Relaxed structures: GaAl3As4

In GaAl3As4, one Al atom in 12 (site 3 of 3) was replaced by Cd or Pb. All runs used one cell of 32 atoms, in which the atoms and the lattice relaxed.

Cd substituting for Al (site 3 of 3) in GaAl3As4 (R3m), 1 in 12, spin-polarized, relaxed in LDA (Quantum ESPRESSO):
{"group": "R3m", "cell": {"a": 7.971, "c": 39.271}, "sites": [["Al", "3a", 0, 0, 0.2498], ["Al", "3a", 0, 0, 0.9999], ["Al", "9b", 0, 0.5, 0.4999], ["Al", "9b", 0.0001, 0.5001, 0], ["Al", "9b", 0.1669, 0.3337, 0.584], ["As", "3a", 0, 0, 0.0614], ["As", "3a", 0, 0, 0.3123], ["As", "3a", 0, 0, 0.566], ["As", "3a", 0, 0, 0.8122], ["As", "9b", 0.0002, 0.5001, 0.0624], ["As", "9b", 0.0006, 0.5003, 0.5624], ["As", "9b", 0.0121, 0.506, 0.8109], ["As", "9b", 0.1673, 0.3346, 0.6463], ["Cd", "3a", 0, 0, 0.5014], ["Ga", "3a", 0, 0, 0.75], ["Ga", "9b", 0.0024, 0.5012, 0.7497]]}

Pb substituting for Al (site 3 of 3) in GaAl3As4 (R3m), 1 in 12, relaxed in LDA (Quantum ESPRESSO):
{"group": "R3m", "cell": {"a": 8.038, "c": 39.245}, "sites": [["Al", "3a", 0, 0, 0.2502], ["Al", "3a", 0, 0, 0.9997], ["Al", "9b", 0.0032, 0.5016, 0.5003], ["Al", "9b", 0.1667, 0.3333, 0.3335], ["Al", "9b", 0.1691, 0.3382, 0.5846], ["As", "3a", 0, 0, 0.0611], ["As", "3a", 0, 0, 0.3128], ["As", "3a", 0, 0, 0.5687], ["As", "3a", 0, 0, 0.8122], ["As", "9b", 0.0301, 0.515, 0.8101], ["As", "9b", 0.1667, 0.3334, 0.8961], ["As", "9b", 0.1669, 0.3338, 0.396], ["As", "9b", 0.167, 0.3341, 0.6466], ["Ga", "3a", 0, 0, 0.7495], ["Ga", "9b", 0.0026, 0.5013, 0.7482], ["Pb", "3a", 0, 0, 0.4996]]}
